Relaxed structures: Al7AsSb6

One point defect at a time was put into Al7AsSb6: Al vacancy (site 2 of 7); Al vacancy (site 3 of 7). The perfect cell has 42 atoms. Its lattice was held, and the atoms relaxed.

A neutral Al vacancy (site 2 of 7) in Al7AsSb6 (R3m), 42-atom cell, spin-polarized, relaxed in r2SCAN (VASP):
41
Lattice="0 7.4907 0 6.4871 3.7453 0 -2.1624 -1.2484 -24.7019" pbc="T T T"
Sb 0.018 2.487 -22.204
Sb 4.307 2.487 -22.192
Sb 2.163 6.263 -22.204
Al -0.005 -0.003 -21.277
Al 2.16 3.756 -21.277
Al 4.333 7.484 -21.277
Sb -0.014 -0.008 -18.584
Sb 2.154 3.747 -18.584
Sb 4.322 7.483 -18.584
Al 2.154 1.244 -17.669
Al -0.008 4.989 -17.652
Al 4.316 4.989 -17.652
Sb 2.146 1.239 -14.978
Sb -0.014 4.985 -14.966
Sb 4.31 4.986 -14.966
Al -0.014 2.488 -14.04
Al 4.307 2.487 -14.043
Al 2.148 6.235 -14.04
Sb -0.02 2.486 -11.356
Sb 4.305 2.485 -11.36
Sb 2.143 6.231 -11.356
Al -0.02 -0.012 -10.424
Al 2.143 3.732 -10.42
Al 4.304 7.48 -10.42
Sb -0.014 -0.008 -7.748
Sb 2.151 3.717 -7.737
Sb 4.294 7.495 -7.737
Al -0.026 4.993 -6.795
Al 4.311 4.972 -6.795
Al 2.139 1.235 -6.724
As 0.279 4.842 -4.387
As 4.333 5.311 -4.387
As 2.106 1.216 -4.302
Al 0.065 2.453 -3.672
Al 2.157 6.32 -3.672
Sb 4.347 2.51 -1.366
Sb 0.009 2.503 -0.996
Sb 2.172 6.247 -0.996
Al 2.252 3.706 -0.209
Al 6.433 3.714 -0.193
Al 4.335 7.588 -0.209

A neutral Al vacancy (site 2 of 7) in Al7AsSb6 (R3m), 42-atom cell, spin-polarized, relaxed in PBEsol (VASP) (doubtful: it relaxed to a cell whose proportions differ from the given one's by over 8%):
41
Lattice="0 7.4767 0 6.475 3.7384 0 -2.1583 -1.2461 -24.6395" pbc="T T T"
Sb 0.035 2.479 -22.216
Sb 4.294 2.479 -22.201
Sb 2.164 6.268 -22.216
Al -0.006 -0.004 -21.264
Al 2.161 3.761 -21.265
Al 4.338 7.468 -21.265
Sb -0.008 -0.004 -18.568
Sb 2.159 3.75 -18.568
Sb 4.327 7.472 -18.568
Al 2.16 1.247 -17.649
Al 0.001 4.985 -17.62
Al 4.318 4.985 -17.62
Sb 2.158 1.246 -14.951
Sb -0.002 4.984 -14.929
Sb 4.315 4.983 -14.929
Al 0.002 2.489 -13.997
Al 4.311 2.489 -13.992
Al 2.156 6.234 -13.997
Sb -0.003 2.488 -11.308
Sb 4.309 2.488 -11.301
Sb 2.153 6.23 -11.308
Al -0.005 -0.003 -10.349
Al 2.15 3.739 -10.347
Al 4.313 7.47 -10.347
Sb -0.013 -0.008 -7.669
Sb 2.148 3.735 -7.665
Sb 4.309 7.47 -7.665
Al 2.16 1.247 -6.654
Al -0.026 4.989 -6.639
Al 4.307 4.96 -6.639
As 2.096 1.21 -4.224
As 0.053 4.938 -4.204
As 4.303 5.053 -4.204
Al 0.001 2.479 -3.713
Al 2.147 6.238 -3.713
Sb 4.339 2.505 -1.655
Sb 0.017 2.495 -1.019
Sb 2.17 6.244 -1.019
Al 2.295 3.681 -0.285
Al 6.365 3.675 -0.266
Al 4.335 7.624 -0.285

A neutral Al vacancy (site 3 of 7) in Al7AsSb6 (R3m), 42-atom cell, spin-polarized, relaxed in r2SCAN (VASP):
41
Lattice="0 7.4907 0 6.4871 3.7453 0 -2.1624 -1.2484 -24.7019" pbc="T T T"
Sb 0.001 2.497 -22.168
Sb 2.163 6.245 -22.168
Sb 4.327 9.987 -22.168
Al 0 0.001 -21.246
Al 2.165 3.747 -21.248
Al 4.326 7.49 -21.246
Sb -0.003 0 -18.561
Sb 2.162 3.745 -18.563
Sb 4.323 7.488 -18.561
Al 2.161 1.248 -17.641
Al -0.002 4.993 -17.641
Al 4.323 4.993 -17.63
Sb 2.159 1.247 -14.961
Sb -0.003 4.992 -14.961
Sb 4.321 4.992 -14.944
Al 0.003 2.499 -14.028
Al 2.153 6.244 -14.027
Al 4.322 9.979 -14.027
Sb -0.002 2.496 -11.348
Sb 2.155 6.242 -11.347
Sb 4.321 9.982 -11.347
Al -0.016 0.005 -10.395
Al 2.169 3.749 -10.399
Al 4.321 7.474 -10.395
Sb -0.178 0.1 -7.722
Sb 2.338 3.847 -7.727
Sb 4.322 7.286 -7.722
Al 2.161 1.25 -6.899
Al 0.001 4.992 -6.899
As 4.332 4.998 -4.461
As 2.167 1.252 -4.423
As 0.005 4.996 -4.423
Al -0.021 2.485 -3.77
Al 4.33 2.531 -3.773
Al 2.194 6.23 -3.773
Sb -0.001 2.497 -1.067
Sb 4.328 2.504 -1.07
Sb 2.17 6.242 -1.07
Al 0.002 0.001 -0.155
Al 2.167 3.748 -0.155
Al 4.327 7.492 -0.155

A neutral Al vacancy (site 3 of 7) in Al7AsSb6 (R3m), 42-atom cell, spin-polarized, relaxed in PBEsol (VASP) (doubtful: it relaxed to a cell whose proportions differ from the given one's by over 8%):
41
Lattice="0 7.4767 0 6.475 3.7384 0 -2.1583 -1.2461 -24.6395" pbc="T T T"
Sb -0.001 2.492 -22.128
Sb 2.158 6.235 -22.128
Sb 4.32 9.967 -22.128
Al -0.001 0.001 -21.198
Al 2.16 3.739 -21.206
Al 4.317 7.475 -21.198
Sb -0.004 0.001 -18.511
Sb 2.16 3.739 -18.517
Sb 4.316 7.472 -18.511
Al 2.157 1.246 -17.588
Al -0.001 4.983 -17.588
Al 4.314 4.983 -17.568
Sb 2.156 1.246 -14.907
Sb -0.002 4.983 -14.907
Sb 4.313 4.983 -14.88
Al 0.006 2.496 -13.963
Al 2.146 6.235 -13.962
Al 4.315 9.956 -13.962
Sb -0.002 2.491 -11.284
Sb 2.146 6.231 -11.282
Sb 4.311 9.958 -11.282
Al -0.022 0.006 -10.321
Al 2.166 3.743 -10.327
Al 4.311 7.454 -10.321
Sb 2.412 3.885 -7.655
Sb -0.256 0.143 -7.645
Sb 4.312 7.183 -7.645
Al 2.156 1.249 -6.907
Al 0.001 4.981 -6.907
As 4.328 4.991 -4.602
As 2.165 1.251 -4.422
As 0.008 4.988 -4.422
Al -0.033 2.473 -3.804
Al 4.325 2.545 -3.809
Al 2.208 6.211 -3.809
Sb -0.006 2.489 -1.096
Sb 4.32 2.505 -1.102
Sb 2.171 6.227 -1.102
Al 2.16 3.739 -0.18
Al 0.006 7.475 -0.18
Al 4.318 7.482 -0.18
